Relaxed structures: MnPd5Bi

One point defect at a time was put into MnPd5Bi: Pd vacancy (12-fold site); Pd vacancy (10-fold site); Mn-on-Bi antisite. The perfect cell has 28 atoms. Its lattice was held, and the atoms relaxed.

MnPd5Bi (P4/mmm), spin-polarized, relaxed in PBEsol:
{"group": "P4/mmm", "cell": {"a": 3.913, "c": 7.663}, "sites": [["Bi", "1d", 0.5, 0.5, 0.5], ["Mn", "1a", 0, 0, 0], ["Pd", "1c", 0.5, 0.5, 0], ["Pd", "4i", 0, 0.5, 0.247]]}

MnPd5Bi (P4/mmm), spin-polarized, relaxed in r2SCAN:
{"group": "P4/mmm", "cell": {"a": 3.971, "c": 7.671}, "sites": [["Bi", "1d", 0.5, 0.5, 0.5], ["Mn", "1a", 0, 0, 0], ["Pd", "1c", 0.5, 0.5, 0], ["Pd", "4i", 0, 0.5, 0.2493]]}

A neutral Pd vacancy (12-fold site) in MnPd5Bi (P4/mmm), 28-atom cell, spin-polarized, relaxed in PBEsol:
{"group": "I4/mmm", "cell": {"a": 7.826, "c": 15.326}, "sites": [["Bi", "4d", 0, 0.5, 0.25], ["Bi", "4e", 0, 0, 0.2516], ["Mn", "8h", 0.2493, 0.2493, 0], ["Pd", "2a", 0, 0, 0], ["Pd", "4c", 0, 0.5, 0], ["Pd", "16n", 0, 0.2459, 0.381], ["Pd", "16n", 0, 0.2505, 0.1238]]}

A neutral Pd vacancy (12-fold site) in MnPd5Bi (P4/mmm), 28-atom cell, spin-polarized, relaxed in r2SCAN:
{"group": "I4/mmm", "cell": {"a": 7.942, "c": 15.342}, "sites": [["Bi", "4d", 0, 0.5, 0.25], ["Bi", "4e", 0, 0, 0.2513], ["Mn", "8h", 0.2499, 0.2499, 0], ["Pd", "2a", 0, 0, 0], ["Pd", "4c", 0, 0.5, 0], ["Pd", "16n", 0, 0.2464, 0.3791], ["Pd", "16n", 0, 0.2506, 0.1248]]}

A neutral Pd vacancy (10-fold site) in MnPd5Bi (P4/mmm), 28-atom cell, spin-polarized, relaxed in PBEsol:
27
Lattice="0 7.8258 0 -7.8258 0 0 3.9129 3.9129 7.6632" pbc="T T T"
Pd -5.936 1.956 0.034
Pd -1.89 1.956 0.034
Mn -3.913 3.913 0.014
Pd -5.876 5.869 0.004
Pd -1.95 5.869 0.004
Mn -3.913 7.826 0.014
Pd -3.913 1.956 1.88
Pd -5.904 3.894 1.893
Pd -1.921 3.894 1.893
Pd -3.913 5.869 1.9
Pd 0 5.869 1.877
Pd -5.904 7.844 1.893
Pd -1.921 7.844 1.893
Bi -1.911 1.956 3.8
Bi 1.911 1.956 3.8
Bi -1.934 5.869 3.836
Bi 1.934 5.869 3.836
Pd -3.913 9.782 5.722
Pd -1.957 3.913 5.775
Pd 1.957 3.913 5.775
Pd -3.913 5.869 5.758
Pd 0 5.869 5.819
Pd -1.957 7.826 5.775
Pd 1.957 7.826 5.775
Pd 0 9.782 5.772
Mn -3.913 3.913 7.647
Mn -3.913 7.826 7.647

A neutral Pd vacancy (10-fold site) in MnPd5Bi (P4/mmm), 28-atom cell, spin-polarized, relaxed in r2SCAN:
27
Lattice="0 7.942 0 -7.942 0 0 3.971 3.971 7.6708" pbc="T T T"
Pd -6.012 1.986 0.034
Pd -1.93 1.986 0.034
Mn -3.971 3.971 0.015
Pd -5.965 5.956 0.002
Pd -1.977 5.956 0.002
Mn -3.971 7.942 0.015
Pd -3.971 1.986 1.908
Pd -5.987 3.953 1.912
Pd -1.955 3.953 1.912
Pd -3.971 5.957 1.92
Pd 0 5.956 1.895
Pd -5.987 7.96 1.912
Pd -1.955 7.96 1.912
Bi -1.938 1.986 3.806
Bi 1.938 1.986 3.806
Bi -1.963 5.956 3.841
Bi 1.963 5.956 3.841
Pd -3.971 9.927 5.703
Pd -1.987 3.97 5.763
Pd 1.987 3.97 5.763
Pd -3.971 5.956 5.754
Pd 0 5.956 5.803
Pd -1.987 7.943 5.763
Pd 1.987 7.943 5.763
Pd 0 9.927 5.76
Mn -3.971 3.975 7.659
Mn -3.971 7.938 7.659

A neutral Mn-on-Bi antisite in MnPd5Bi (P4/mmm), 28-atom cell, spin-polarized, relaxed in PBEsol:
{"group": "I4/mmm", "cell": {"a": 7.826, "c": 15.326}, "sites": [["Bi", "2a", 0, 0, 0], ["Bi", "4c", 0, 0.5, 0], ["Mn", "2b", 0, 0, 0.5], ["Mn", "8f", 0.25, 0.25, 0.25], ["Pd", "4d", 0, 0.5, 0.25], ["Pd", "4e", 0, 0, 0.2512], ["Pd", "16n", 0, 0.2459, 0.3769], ["Pd", "16n", 0, 0.2505, 0.1267]]}

A neutral Mn-on-Bi antisite in MnPd5Bi (P4/mmm), 28-atom cell, spin-polarized, relaxed in r2SCAN:
{"group": "I4/mmm", "cell": {"a": 7.942, "c": 15.342}, "sites": [["Bi", "2a", 0, 0, 0], ["Bi", "4c", 0, 0.5, 0], ["Mn", "2b", 0, 0, 0.5], ["Mn", "8f", 0.25, 0.25, 0.25], ["Pd", "4d", 0, 0.5, 0.25], ["Pd", "4e", 0, 0, 0.2509], ["Pd", "16n", 0, 0.2456, 0.3776], ["Pd", "16n", 0, 0.2506, 0.1255]]}
